Crystal record: Pr2CoZrO6 (Fm-3m)

Pr2CoZrO6 was modelled from La2CoTiO6 (Fm-3m) by replacing Ti by Zr, then replacing La by Pr.

Method
Structure relaxed by PBE in a DFT program. Relaxed separately: the machine-learned potential MACE-MPA-0.

Computing times, on virtual CPUs of a shared Intel Xeon (Granite Rapids) server
Method | k-points | One run
PBE | 7×7×7 | 71 s on 1 CPU
MACE-MPA-0 | n/a | under 1 s on 1 CPU
One run is the wall time to compute the 10-atom cell from scratch, at fixed geometry with those k-points, plus any analysis of its bands, orbitals and charges, which differs between methods.

A machine-learned potential finds that this structure, once disturbed, distorts and gains at least 238 meV per atom. The density of states is a broadened average over interpolated bands, and can be 20% or more from the value at the Fermi level itself. PBE often misses the gap of magnetic compounds like this one. PBE: Without U the 4f levels lie too near the Fermi level. The spins were started parallel, and another order may lie lower.

Structure
The crystal is cubic (Fm-3m). Its primitive cell in POSCAR format:
Pr2CoZrO6
1.0
0 3.9581 3.9581
3.9581 0 3.9581
3.9581 3.9581 0
O Zr Co Pr
6 1 1 2
Direct
0.2594 0.7406 0.2594
0.2594 0.7406 0.7406
0.7406 0.2594 0.7406
0.7406 0.2594 0.2594
0.7406 0.7406 0.2594
0.2594 0.2594 0.7406
0 0 0
0.5 0.5 0.5
0.75 0.75 0.75
0.25 0.25 0.25

Properties
Property | PBE | MACE-MPA-0
Formation energy (eV/atom) | −2.677 | n/a
Spin moment per atom (μB) | 0.50 | n/a
Volume per atom (Å³) | 12.40 | 13.03
Density of states at E_F (states/eV per atom) | 1.68 | n/a

It has no band gap in PBE, and the states at the Fermi level are mainly Pr f.

Stability
At 0 K, MACE-MPA-0 finds it unstable, with imaginary vibration at the zone centre (down to 265i cm⁻¹).